Relaxed structures: PbSnS3

The amount of In in strained PbSnS3 was varied, by putting it in place of one Pb atom in cells of 35 and 20 atoms. In each cell the atoms and the lattice normal to the strained plane relaxed.

PbSnS3 (R3m), under +0.8% of biaxial strain in the (0001) plane (on the ordered crystal's own axes), relaxed in rev-vdW-DF2 (Quantum ESPRESSO):
{"group": "R3m", "cell": {"a": 3.858, "c": 28.443}, "sites": [["Pb", "3a", 0, 0, 0.4076], ["S", "3a", 0, 0, 0.216], ["S", "3a", 0, 0, 0.7937], ["S", "3a", 0, 0, 0.9843], ["Sn", "3a", 0, 0, 0.5984]]}

In substituting for Pb in PbSnS3 (R3m), under +0.8% of biaxial strain in the (0001) plane (on the ordered crystal's own axes), 14.3% In, relaxed in rev-vdW-DF2 (Quantum ESPRESSO):
{"group": "R3", "cell": {"a": 10.209, "c": 29.326}, "sites": [["In", "3a", 0, 0, 0.8308], ["Pb", "9b", 0.0479, 0.8051, 0.5509], ["Pb", "9b", 0.1451, 0.4246, 0.883], ["S", "3a", 0, 0, 0.07], ["S", "3a", 0, 0, 0.3005], ["S", "3a", 0, 0, 0.5022], ["S", "9b", 0.0456, 0.8139, 0.9696], ["S", "9b", 0.0479, 0.8104, 0.734], ["S", "9b", 0.0522, 0.8133, 0.1655], ["S", "9b", 0.1288, 0.4094, 0.4915], ["S", "9b", 0.1428, 0.4277, 0.302], ["S", "9b", 0.1463, 0.4317, 0.0673], ["Sn", "3a", 0, 0, 0.6849], ["Sn", "9b", 0.0466, 0.8084, 0.3524], ["Sn", "9b", 0.1434, 0.4316, 0.6877]]}

In substituting for Pb in PbSnS3 (R3m), under +0.8% of biaxial strain in the (0001) plane (on the ordered crystal's own axes), 25% In, relaxed in rev-vdW-DF2 (Quantum ESPRESSO):
{"group": "R3m", "cell": {"a": 7.717, "c": 27.673}, "sites": [["In", "3a", 0, 0, 0.4049], ["Pb", "9b", 0.0066, 0.5033, 0.4021], ["S", "3a", 0, 0, 0.2165], ["S", "3a", 0, 0, 0.7919], ["S", "3a", 0, 0, 0.9884], ["S", "9b", 0.0249, 0.5124, 0.9917], ["S", "9b", 0.1689, 0.3378, 0.5512], ["S", "9b", 0.172, 0.344, 0.1194], ["Sn", "3a", 0, 0, 0.602], ["Sn", "9b", 0.1671, 0.3341, 0.9343]]}
